Relaxed structures: HfIrCu4

One point defect at a time was put into HfIrCu4: Cu vacancy; Cu-on-Ir antisite; H interstitial. The perfect cell has 24 atoms. Its lattice was held, and the atoms relaxed.

HfIrCu4 (F-43m), relaxed in PBEsol:
{"group": "F-43m", "cell": {"a": 6.764}, "sites": [["Cu", "16e", 0.1245, 0.1245, 0.6245], ["Hf", "4a", 0, 0, 0], ["Ir", "4c", 0.25, 0.25, 0.25]]}

A neutral Cu vacancy in HfIrCu4 (F-43m), 24-atom cell, relaxed in r2SCAN:
{"group": "R3m", "cell": {"a": 9.606, "c": 11.765}, "sites": [["Cu", "9b", 0.0822, 0.1643, 0.5333], ["Cu", "9b", 0.1659, 0.083, 0.2173], ["Cu", "9b", 0.1668, 0.3335, 0.7089], ["Cu", "18c", 0.0008, 0.2513, 0.8747], ["Hf", "3a", 0, 0, 0.0027], ["Hf", "9b", 0.1682, 0.3365, 0.3331], ["Ir", "3a", 0, 0, 0.7467], ["Ir", "9b", 0.0057, 0.5029, 0.7497]]}

A neutral Cu vacancy in HfIrCu4 (F-43m), 24-atom cell, relaxed in PBEsol:
{"group": "R3m", "cell": {"a": 9.565, "c": 11.715}, "sites": [["Cu", "9b", 0.0821, 0.1642, 0.5324], ["Cu", "9b", 0.1659, 0.083, 0.2179], ["Cu", "9b", 0.1667, 0.3334, 0.7089], ["Cu", "18c", 0.0007, 0.2511, 0.8747], ["Hf", "3a", 0, 0, 0.0032], ["Hf", "9b", 0.1684, 0.3368, 0.3329], ["Ir", "3a", 0, 0, 0.7468], ["Ir", "9b", 0.0061, 0.5031, 0.75]]}

A neutral Cu-on-Ir antisite in HfIrCu4 (F-43m), 24-atom cell, relaxed in r2SCAN:
{"group": "P-43m", "cell": {"a": 6.792}, "sites": [["Cu", "1a", 0, 0, 0], ["Cu", "4e", 0.3742, 0.3742, 0.3742], ["Cu", "12i", 0.1245, 0.1245, 0.3725], ["Hf", "4e", 0.2544, 0.2544, 0.7456], ["Ir", "3c", 0, 0.5, 0.5]]}

A neutral Cu-on-Ir antisite in HfIrCu4 (F-43m), 24-atom cell, relaxed in PBEsol:
{"group": "P-43m", "cell": {"a": 6.764}, "sites": [["Cu", "1a", 0, 0, 0], ["Cu", "4e", 0.3743, 0.3743, 0.3743], ["Cu", "12i", 0.1246, 0.1246, 0.3728], ["Hf", "4e", 0.254, 0.254, 0.746], ["Ir", "3c", 0, 0.5, 0.5]]}

A neutral H interstitial in HfIrCu4 (F-43m), 24-atom cell, relaxed in r2SCAN:
25
Lattice="0 -6.7925 0 -6.7925 0 0 0 0 -6.7925" pbc="T T T"
Hf -3.392 -3.404 -6.784
Cu -4.245 -5.921 -5.955
Cu -5.957 -4.237 -5.952
Cu -0.843 -2.541 -5.953
Cu -2.556 -0.833 -5.951
Ir -1.714 -5.082 -5.107
Ir -5.079 -1.686 -5.104
Cu -5.961 -5.933 -4.256
Cu -4.245 -4.234 -4.268
Cu -2.552 -2.546 -4.254
Cu -0.848 -0.838 -4.25
Hf -3.408 -6.74 -3.449
Hf -0.003 -3.388 -3.401
Cu -0.848 -5.939 -2.559
Cu -2.556 -4.237 -2.563
Cu -4.311 -2.591 -2.592
Cu -5.94 -0.829 -2.568
H -3.205 -1.429 -1.968
Ir -5.079 -5.085 -1.711
Ir -1.581 -1.703 -1.693
Cu -2.552 -5.934 -0.85
Cu -0.843 -4.236 -0.855
Cu -5.941 -2.55 -0.846
Cu -4.311 -0.805 -0.806
Hf -0.003 -6.788 -0.008

A neutral H interstitial in HfIrCu4 (F-43m), 24-atom cell, relaxed in PBEsol:
25
Lattice="0 -6.7637 0 -6.7637 0 0 0 0 -6.7637" pbc="T T T"
Hf -3.377 -3.388 -6.758
Cu -4.226 -5.894 -5.93
Cu -5.931 -4.218 -5.927
Cu -0.84 -2.531 -5.926
Cu -2.545 -0.83 -5.927
Ir -1.705 -5.06 -5.086
Ir -5.059 -1.678 -5.083
Cu -4.226 -4.215 -4.251
Cu -5.934 -5.908 -4.238
Cu -2.542 -2.532 -4.233
Cu -0.844 -0.834 -4.232
Hf -3.392 -6.711 -3.435
Hf -0.004 -3.376 -3.388
Cu -2.545 -4.218 -2.552
Cu -4.294 -2.581 -2.58
Cu -5.913 -0.825 -2.557
Cu -0.844 -5.914 -2.548
H -3.199 -1.421 -1.961
Ir -5.059 -5.063 -1.704
Ir -1.568 -1.698 -1.684
Cu -2.542 -5.912 -0.85
Cu -0.84 -4.219 -0.851
Cu -5.916 -2.54 -0.842
Cu -4.294 -0.802 -0.801
Hf -0.004 -6.758 -0.006
